Relaxed structures: WMoC

In WMoC, every Mo atom was replaced by Ti or V. Each began in the structure of WMoC, and the atoms and the lattice relaxed within its symmetry.

WMoC (I-4m2), relaxed in LDA (VASP):
{"group": "I-4m2", "cell": {"a": 4.256, "c": 7.952}, "sites": [["C", "2b", 0, 0, 0.5], ["C", "2d", 0, 0.5, 0.75], ["Mo", "4e", 0, 0, 0.2387], ["W", "4f", 0, 0.5, 0.0075]]}

WTiC (I-4m2), relaxed in LDA (VASP):
{"group": "I-4m2", "cell": {"a": 4.205, "c": 8.445}, "sites": [["C", "2b", 0, 0, 0.5], ["C", "2d", 0, 0.5, 0.75], ["Ti", "4e", 0, 0, 0.2544], ["W", "4f", 0, 0.5, 0.5142]]}

WTiC (I-4m2), relaxed in r2SCAN (our DFT code):
{"group": "I-4m2", "cell": {"a": 4.251, "c": 8.537}, "sites": [["C", "2b", 0, 0, 0.5], ["C", "2d", 0, 0.5, 0.75], ["Ti", "4e", 0, 0, 0.2547], ["W", "4f", 0, 0.5, 0.5158]]}

WVC (I-4m2), relaxed in LDA (VASP):
{"group": "I-4m2", "cell": {"a": 4.15, "c": 7.971}, "sites": [["C", "2b", 0, 0, 0.5], ["C", "2d", 0, 0.5, 0.75], ["V", "4e", 0, 0, 0.2495], ["W", "4f", 0, 0.5, 0.0003]]}

WVC (I-4m2), relaxed in r2SCAN (our DFT code):
{"group": "I-4m2", "cell": {"a": 4.192, "c": 8.051}, "sites": [["C", "2b", 0, 0, 0.5], ["C", "2d", 0, 0.5, 0.75], ["V", "4e", 0, 0, 0.2496], ["W", "4f", 0, 0.5, 0.5014]]}

WTiC (I-4m2), held on the lattice of WMoC, relaxed in PBEsol (our DFT code):
{"group": "I-4m2", "cell": {"a": 4.27, "c": 7.983}, "sites": [["C", "2b", 0, 0, 0.5], ["C", "2d", 0, 0.5, 0.75], ["Ti", "4e", 0, 0, 0.2445], ["W", "4f", 0, 0.5, 0.5043]]}

WTiC (I-4m2), held on the lattice of WMoC, relaxed in LDA (VASP):
{"group": "I-4m2", "cell": {"a": 4.256, "c": 7.951}, "sites": [["C", "2b", 0, 0, 0.5], ["C", "2d", 0, 0.5, 0.75], ["Ti", "4e", 0, 0, 0.2443], ["W", "4f", 0, 0.5, 0.5038]]}

WTiC (I-4m2), held on the lattice of WMoC, relaxed in r2SCAN (our DFT code):
{"group": "I-4m2", "cell": {"a": 4.296, "c": 7.995}, "sites": [["C", "2b", 0, 0, 0.5], ["C", "2d", 0, 0.5, 0.75], ["Ti", "4e", 0, 0, 0.2434], ["W", "4f", 0, 0.5, 0.5047]]}
